Relaxed structures from a DFT study of Pd on Si's site in SiC (F-43m)

They can include metastable forms, forms that only their symmetry keeps from distorting, and reference structures, such as a clean host or a free molecule. Many lattices were held, and may come from another functional.

A supercell with the defect (32 C, 1 Pd and 31 Si atoms, charge +2), relaxed in r2SCAN:
64
Lattice="0 8.7081 0 -8.7081 0 0 0 0 8.7081" pbc="T T T"
Si -4.354 0 0
Pd 0 0 0
Si -2.206 2.207 0.033
Si -4.354 4.354 0
Si 0 4.354 0
Si -6.502 6.502 0.033
C -3.273 1.091 1.091
C -5.438 3.271 1.096
C -1.091 3.273 1.091
C -7.617 5.436 1.091
C -3.271 5.438 1.095
C -5.435 7.617 1.091
C -7.545 1.164 1.164
C -1.163 7.545 1.164
Si -2.206 0.033 2.207
Si -4.356 2.183 2.183
Si -0.033 2.207 2.207
Si -6.526 4.353 2.183
Si -2.182 4.356 2.183
Si -8.675 6.502 2.207
Si -4.353 6.526 2.183
Si -6.502 8.675 2.207
C -5.438 1.095 3.271
C -1.091 1.091 3.273
C -7.613 3.271 3.271
C -3.267 3.267 3.267
C -5.442 5.442 3.267
C -1.095 5.438 3.271
C -7.617 7.617 3.273
C -3.271 7.613 3.271
Si -4.354 0 4.355
Si 0 0 4.355
Si -6.526 2.183 4.353
Si -2.182 2.183 4.356
Si -4.354 4.354 4.355
Si 0 4.354 4.355
Si -6.526 6.526 4.356
Si -2.182 6.526 4.353
C -7.617 1.091 5.436
C -3.271 1.095 5.438
C -5.442 3.267 5.442
C -1.095 3.271 5.438
C -7.613 5.438 5.438
C -3.267 5.442 5.442
C -5.438 7.613 5.438
C -1.091 7.617 5.436
Si -6.502 0.033 6.502
Si -8.675 2.207 6.502
Si -4.353 2.183 6.526
Si -6.526 4.356 6.526
Si -2.182 4.353 6.526
Si -4.356 6.526 6.526
Si -0.033 6.502 6.502
Si -2.206 8.675 6.502
C -1.164 1.164 7.545
C -7.545 7.545 7.545
C -5.435 1.091 7.618
C -7.617 3.273 7.618
C -3.271 3.271 7.614
C -5.438 5.438 7.614
C -1.091 5.436 7.618
C -3.273 7.617 7.618
Si -6.502 2.207 8.675
Si -2.206 6.502 8.676

A supercell with the defect (108 C, 1 Pd and 107 Si atoms, charge +2), relaxed in r2SCAN:
216
Lattice="0 13.0622 0 -13.0622 0 0 0 0 13.0622" pbc="T T T"
Si -8.698 0 0
Si -4.364 0 0
Pd 0 0 0
Si -6.531 2.18 0
Si -2.21 2.21 0.032
Si -4.363 4.364 0.007
Si 0 4.365 0
Si -10.882 6.531 0
Si -6.531 6.531 0
Si -2.18 6.531 0
Si -8.699 8.699 0.007
Si 0 8.698 0
Si -10.852 10.853 0.032
Si -6.531 10.883 0
C -7.619 1.089 1.089
C -3.275 1.092 1.092
C -9.789 3.274 1.095
C -5.445 3.268 1.09
C -1.092 3.274 1.092
C -11.974 5.443 1.089
C -7.619 5.444 1.09
C -3.268 5.445 1.09
C -9.795 7.617 1.09
C -5.444 7.618 1.09
C -1.089 7.619 1.089
C -11.971 9.788 1.092
C -7.617 9.794 1.09
C -3.274 9.788 1.095
C -9.788 11.97 1.092
C -5.443 11.973 1.089
C -11.894 1.168 1.168
C -1.168 11.894 1.168
Si -6.531 0 2.18
Si -2.21 0.032 2.21
Si -8.699 2.179 2.179
Si -4.367 2.186 2.186
Si -0.032 2.21 2.21
Si -10.883 4.363 2.179
Si -6.532 4.357 2.18
Si -2.186 4.367 2.186
Si -8.705 6.53 2.18
Si -4.357 6.532 2.18
Si 0 6.531 2.18
Si -10.876 8.695 2.186
Si -6.53 8.705 2.18
Si -2.179 8.699 2.179
Si -13.03 10.853 2.21
Si -8.695 10.876 2.186
Si -4.363 10.884 2.179
Si -10.852 13.031 2.21
C -9.789 1.095 3.274
C -5.445 1.089 3.268
C -1.092 1.092 3.274
C -11.968 3.274 3.274
C -7.619 3.267 3.267
C -3.268 3.267 3.268
C -9.796 5.443 3.267
C -5.443 5.443 3.267
C -1.09 5.445 3.268
C -11.973 7.617 3.268
C -7.619 7.619 3.267
C -3.267 7.619 3.267
C -9.795 9.795 3.268
C -5.443 9.795 3.267
C -1.095 9.788 3.274
C -11.971 11.97 3.274
C -7.617 11.973 3.268
C -3.274 11.967 3.274
Si -4.363 0.007 4.363
Si 0 0 4.364
Si -10.883 2.179 4.363
Si -6.532 2.18 4.357
Si -2.186 2.186 4.367
Si -8.706 4.356 4.356
Si -4.358 4.358 4.358
Si -0.007 4.364 4.363
Si -10.882 6.53 4.357
Si -6.531 6.531 4.356
Si -2.18 6.532 4.357
Si -13.055 8.699 4.363
Si -8.704 8.705 4.358
Si -4.356 8.707 4.356
Si -10.876 10.876 4.367
Si -6.53 10.882 4.357
Si -2.179 10.884 4.363
Si -8.699 13.055 4.363
C -11.974 1.089 5.443
C -7.619 1.09 5.444
C -3.268 1.089 5.445
C -9.796 3.267 5.443
C -5.443 3.266 5.443
C -1.09 3.268 5.445
C -11.972 5.444 5.444
C -7.62 5.443 5.443
C -3.267 5.443 5.443
C -9.796 7.619 5.443
C -5.443 7.619 5.443
C -1.09 7.618 5.444
C -11.973 9.794 5.445
C -7.619 9.796 5.443
C -3.267 9.795 5.443
C -9.795 11.973 5.445
C -5.444 11.972 5.444
C -1.089 11.973 5.443
Si -10.882 0 6.531
Si -6.531 0 6.531
Si -2.18 0 6.531
Si -8.705 2.18 6.53
Si -4.357 2.18 6.532
Si 0 2.18 6.531
Si -10.882 4.357 6.53
Si -6.531 4.356 6.531
Si -2.18 4.357 6.532
Si -8.706 6.531 6.531
Si -4.356 6.531 6.531
Si 0 6.531 6.531
Si -10.882 8.705 6.532
Si -6.531 8.706 6.531
Si -2.18 8.705 6.53
Si -8.705 10.882 6.532
Si -4.357 10.882 6.53
Si 0 10.883 6.531
C -9.795 1.089 7.617
C -5.444 1.09 7.619
C -1.089 1.089 7.619
C -11.973 3.268 7.617
C -7.619 3.266 7.619
C -3.267 3.267 7.619
C -9.796 5.443 7.619
C -5.443 5.443 7.62
C -1.09 5.444 7.619
C -11.972 7.618 7.619
C -7.62 7.619 7.62
C -3.267 7.619 7.619
C -9.796 9.795 7.619
C -5.443 9.796 7.619
C -1.09 9.794 7.617
C -11.974 11.973 7.619
C -7.619 11.972 7.619
C -3.268 11.973 7.617
Si -8.699 0.007 8.699
Si 0 0 8.698
Si -10.876 2.186 8.695
Si -6.53 2.18 8.705
Si -2.179 2.179 8.699
Si -13.055 4.364 8.699
Si -8.704 4.358 8.704
Si -4.356 4.356 8.706
Si -10.882 6.532 8.705
Si -6.531 6.531 8.706
Si -2.18 6.53 8.705
Si -8.706 8.707 8.706
Si -4.358 8.705 8.704
Si -0.007 8.699 8.699
Si -10.883 10.884 8.699
Si -6.532 10.882 8.705
Si -2.186 10.876 8.695
Si -4.363 13.055 8.699
C -11.971 1.092 9.788
C -7.617 1.089 9.795
C -3.274 1.095 9.789
C -9.795 3.267 9.795
C -5.443 3.267 9.796
C -1.095 3.274 9.789
C -11.973 5.445 9.795
C -7.619 5.443 9.796
C -3.267 5.443 9.796
C -9.796 7.619 9.796
C -5.443 7.619 9.796
C -1.09 7.617 9.795
C -11.968 9.788 9.789
C -7.619 9.795 9.796
C -3.268 9.795 9.795
C -9.789 11.967 9.789
C -5.445 11.973 9.795
C -1.092 11.97 9.788
Si -10.852 0.032 10.852
Si -6.531 0 10.882
Si -13.03 2.21 10.852
Si -8.695 2.186 10.876
Si -4.363 2.179 10.883
Si -10.876 4.367 10.876
Si -6.53 4.357 10.882
Si -2.179 4.363 10.883
Si -8.705 6.532 10.882
Si -4.357 6.53 10.882
Si 0 6.531 10.882
Si -10.883 8.699 10.883
Si -6.532 8.705 10.882
Si -2.186 8.695 10.876
Si -8.699 10.884 10.883
Si -4.367 10.876 10.876
Si -0.032 10.853 10.852
Si -2.21 13.031 10.852
C -1.168 1.168 11.894
C -11.894 11.894 11.894
C -9.788 1.092 11.971
C -5.443 1.089 11.974
C -11.971 3.274 11.971
C -7.617 3.268 11.973
C -3.274 3.274 11.968
C -9.795 5.445 11.973
C -5.444 5.444 11.972
C -1.089 5.443 11.974
C -11.974 7.619 11.974
C -7.619 7.618 11.972
C -3.268 7.617 11.973
C -9.789 9.788 11.968
C -5.445 9.794 11.973
C -1.092 9.788 11.971
C -7.619 11.973 11.974
C -3.275 11.97 11.971
Si -10.852 2.21 13.03
Si -2.21 10.853 13.03
Si -8.699 4.364 13.055
Si -4.363 8.699 13.055

A supercell with the defect (32 C, 1 Pd and 31 Si atoms, charge +2), relaxed in HSE06 with r2SCAN's correction to the forces for the k-mesh:
64
Lattice="0 8.6873 0 -8.6873 0 0 0 0 8.6873" pbc="T T T"
Pd 0 0 0
Si -2.201 2.203 0.034
Si -6.484 6.486 0.034
C -3.266 1.088 1.09
C -5.426 3.261 1.093
C -1.09 3.265 1.09
C -7.6 5.421 1.09
C -3.263 5.424 1.093
C -5.423 7.598 1.09
C -7.533 1.155 1.156
C -1.157 7.53 1.157
Si -2.202 0.035 2.202
Si -4.345 2.178 2.177
Si -0.034 2.203 2.201
Si -6.509 4.343 2.177
Si -2.177 4.346 2.177
Si -8.652 6.486 2.202
Si -4.341 6.511 2.177
Si -6.484 8.653 2.201
C -5.427 1.091 3.262
C -1.09 1.088 3.266
C -7.596 3.26 3.262
C -3.26 3.258 3.26
C -5.43 5.427 3.26
C -1.093 5.424 3.263
C -7.6 7.598 3.266
C -3.263 7.594 3.263
Si -8.686 0.001 4.343
Si -4.343 0.002 4.343
Si -6.509 2.178 4.34
Si -2.177 2.178 4.345
Si -8.685 4.345 4.343
Si -4.343 4.345 4.343
Si -6.509 6.511 4.345
Si -2.177 6.511 4.341
C -7.599 1.088 5.422
C -3.262 1.091 5.427
C -5.429 3.258 5.429
C -1.093 3.261 5.426
C -7.596 5.425 5.427
C -3.26 5.427 5.43
C -5.426 7.595 5.426
C -1.09 7.598 5.423
Si -6.484 0.036 6.484
Si -8.651 2.204 6.484
Si -4.34 2.178 6.509
Si -6.509 4.347 6.509
Si -2.177 4.343 6.509
Si -4.345 6.511 6.509
Si -0.034 6.486 6.484
Si -2.201 8.653 6.484
C -1.156 1.155 7.533
C -7.533 7.532 7.533
C -5.422 1.088 7.599
C -7.599 3.265 7.599
C -3.262 3.26 7.596
C -5.427 5.425 7.596
C -1.09 5.421 7.6
C -3.266 7.598 7.6
Si -4.343 0.001 8.686
Si -6.484 2.204 8.651
Si -8.686 4.345 8.686
Si -4.343 4.345 8.685
Si -2.202 6.486 8.652

A supercell with the defect (32 C, 1 Pd and 31 Si atoms, charge +2), relaxed in PBEsol with r2SCAN's correction to the forces for the k-mesh:
64
Lattice="0 8.7165 0 -8.7165 0 0 0 0 8.7165" pbc="T T T"
Pd -0.001 0 0.001
Si -2.205 2.207 0.033
Si -4.357 4.359 0
Si -6.509 6.512 0.033
C -3.278 1.091 1.093
C -5.445 3.271 1.097
C -1.093 3.277 1.093
C -7.626 5.439 1.093
C -3.274 5.443 1.097
C -5.44 7.624 1.093
C -7.562 1.155 1.156
C -1.157 7.56 1.157
Si -2.205 0.034 2.205
Si -4.359 2.184 2.183
Si -0.033 2.207 2.205
Si -6.532 4.357 2.183
Si -2.183 4.361 2.183
Si -8.682 6.512 2.205
Si -4.355 6.534 2.183
Si -6.509 8.684 2.205
C -5.444 1.095 3.274
C -1.093 1.091 3.278
C -7.622 3.272 3.274
C -3.271 3.269 3.271
C -5.448 5.446 3.271
C -1.097 5.443 3.274
C -7.626 7.624 3.278
C -3.274 7.619 3.274
Si -8.715 0.001 4.357
Si -4.357 0 4.357
Si -6.532 2.185 4.355
Si -2.183 2.184 4.359
Si -4.357 4.359 4.357
Si 0 4.359 4.357
Si -6.532 6.533 4.359
Si -2.183 6.534 4.355
C -7.626 1.091 5.44
C -3.274 1.095 5.444
C -5.448 3.269 5.448
C -1.097 3.271 5.445
C -7.622 5.442 5.444
C -3.271 5.446 5.448
C -5.445 7.619 5.445
C -1.093 7.624 5.44
Si -6.51 0.035 6.51
Si -8.682 2.207 6.51
Si -4.355 2.185 6.532
Si -6.532 4.361 6.532
Si -2.183 4.357 6.532
Si -4.359 6.534 6.532
Si -0.033 6.512 6.509
Si -2.205 8.684 6.509
C -5.44 1.091 7.626
C -1.156 1.155 7.562
C -7.626 3.276 7.626
C -3.274 3.272 7.622
C -5.444 5.443 7.622
C -1.093 5.439 7.626
C -7.562 7.561 7.562
C -3.278 7.624 7.626
Si -4.357 0.001 8.715
Si -6.509 2.207 8.682
Si -8.715 4.359 8.715
Si -2.205 6.512 8.682
